Relaxed structures: Au7Ag2In2

In Au7Ag2In2, every Ag atom was replaced by Ni, Cu or Pd. Each began in the structure of Au7Ag2In2, and the atoms and the lattice relaxed within its symmetry.

Au7Ag2In2 (C2/m), relaxed in PBEsol (GPAW):
{"group": "C2/m", "cell": {"a": 8.995, "b": 9.8, "c": 5.325, "beta": 117.81}, "sites": [["Ag", "4g", 0, 0.1535, 0], ["Au", "2c", 0, 0, 0.5], ["Au", "4i", 0.211, 0.5, 0.9429], ["Au", "8j", 0.1766, 0.2431, 0.6855], ["In", "4i", 0.1404, 0.5, 0.3854]]}

Au7Ni2In2 (C2/m), unstable to distortion according to a learned potential, relaxed in PBEsol (GPAW):
{"group": "C2/m", "cell": {"a": 8.307, "b": 9.75, "c": 5.364, "beta": 115.45}, "sites": [["Au", "2c", 0, 0, 0.5], ["Au", "4i", 0.2086, 0.5, 0.9471], ["Au", "8j", 0.1858, 0.2432, 0.7073], ["In", "4i", 0.1474, 0.5, 0.4057], ["Ni", "4g", 0, 0.129, 0]]}

Au7Cu2In2 (C2/m), unstable to distortion according to a learned potential, relaxed in PBEsol (GPAW):
{"group": "C2/m", "cell": {"a": 8.319, "b": 9.841, "c": 5.344, "beta": 114.68}, "sites": [["Au", "2c", 0, 0, 0.5], ["Au", "4i", 0.2238, 0.5, 0.9362], ["Au", "8j", 0.1823, 0.2418, 0.7033], ["Cu", "4g", 0, 0.1518, 0], ["In", "4i", 0.1376, 0.5, 0.3807]]}

Au7Pd2In2 (C2/m), unstable to distortion according to a learned potential, relaxed in PBEsol (GPAW):
{"group": "C2/m", "cell": {"a": 9.131, "b": 9.773, "c": 5.145, "beta": 118.18}, "sites": [["Au", "2c", 0, 0, 0.5], ["Au", "4i", 0.2253, 0.5, 0.9307], ["Au", "8j", 0.1749, 0.2415, 0.6794], ["In", "4i", 0.1244, 0.5, 0.346], ["Pd", "4g", 0, 0.1554, 0]]}

Au7Ni2In2 (C2/m), held on the lattice of Au7Ag2In2, spin-polarized, relaxed in r2SCAN (VASP):
{"group": "C2/m", "cell": {"a": 9.205, "b": 9.816, "c": 5.345, "beta": 118.42}, "sites": [["Au", "2c", 0, 0, 0.5], ["Au", "4i", 0.2233, 0.5, 0.9243], ["Au", "8j", 0.209, 0.2349, 0.7131], ["In", "4i", 0.1264, 0.5, 0.3551], ["Ni", "4g", 0, 0.1205, 0]]}

Au7Ni2In2 (C2/m), held on the lattice of Au7Ag2In2, spin-polarized, relaxed in PBEsol (GPAW):
{"group": "C2/m", "cell": {"a": 9.009, "b": 9.8, "c": 5.32, "beta": 117.88}, "sites": [["Au", "2c", 0, 0, 0.5], ["Au", "4i", 0.2239, 0.5, 0.9294], ["Au", "8j", 0.1892, 0.2395, 0.6993], ["In", "4i", 0.1318, 0.5, 0.3605], ["Ni", "4g", 0, 0.1271, 0]]}
